Crystal record: Rb2Ga2SeTe3 (C2)

This crystal was derived from Na2Ga2SeTe3 (C2) by replacing Na by Rb.

Our DFT code relaxed the cell in r2SCAN, with our DFT code's soft PAW datasets, plane waves to 500 eV, Gaussian smearing of 0.02 eV. A copy was also relaxed with the hybrid HSE06 (VASP) and PBEsol (our DFT code).

Computing times, on virtual CPUs of a shared AMD EPYC server
Method | k-points | One run
r2SCAN (our DFT code) | 4×4×4 | 70 s on 1 CPU
PBEsol (our DFT code) | 4×4×4 | 63 s on 1 CPU
r2SCAN+D3(BJ)+SOC (our DFT code) | 4×4×4 | 1.7 min on 2 CPUs
HSE06 (VASP) | 3×3×3 | not given
PBE0+SOC (our DFT code) | 3×3×3 | 3.7 min on 8 CPUs
One run is the wall time to compute the 8-atom cell from scratch, at fixed geometry with those k-points, plus any analysis of its bands, orbitals and charges, which differs between methods. Semilocal runs correct the energies, forces and stresses of HSE06 (VASP) and PBE0+SOC (our DFT code) for a coarse k-mesh, and a single run's time leaves them out.

The cell's proportions changed by 24% as it relaxed. Spin-orbit coupling is left out of the properties listed below, though the crystal holds Te. The HSE06 k-mesh is coarse, which can put its gap about 0.05 eV off.

{"space_group": "C2 (No. 5)", "abc_angstrom": [11.83, 7.979, 7.827], "angles": [90, 128.43, 90], "sites": [["Rb", "4c", 0.3891, 0.4974, 0.1491], ["Ga", "4c", 0.1192, 0.4744, 0.3777], ["Se", "2b", 0, 0.3319, 0.5], ["Te", "2a", 0, 0.6275, 0], ["Te", "4c", 0.2499, 0.224, 0.3445]]}

Band gap (eV): r2SCAN gives 1.86, HSE06 gives 2.25, PBEsol gives 1.40
Formation energy (eV/atom): r2SCAN gives −0.887, HSE06 gives −0.852, PBEsol gives −0.701
Volume per atom (Å³): r2SCAN gives 36.17, HSE06 gives 36.66, PBEsol gives 35.00
Mean static permittivity: r2SCAN gives 10.2, PBEsol gives 11.5
Bulk modulus (GPa): PBEsol gives 20

In r2SCAN the gap is direct; the valence edge is mainly Te p; the conduction edge is mainly Te p, Ga s and Rb s. mBEEF in the program VASP has no result, as its relaxation didn't settle in 14 steps.

At 0 K, r2SCAN finds no imaginary vibration at the zone centre, though the machine-learned potential SevenNet-l3i5 finds a vibration that is very soft or unstable.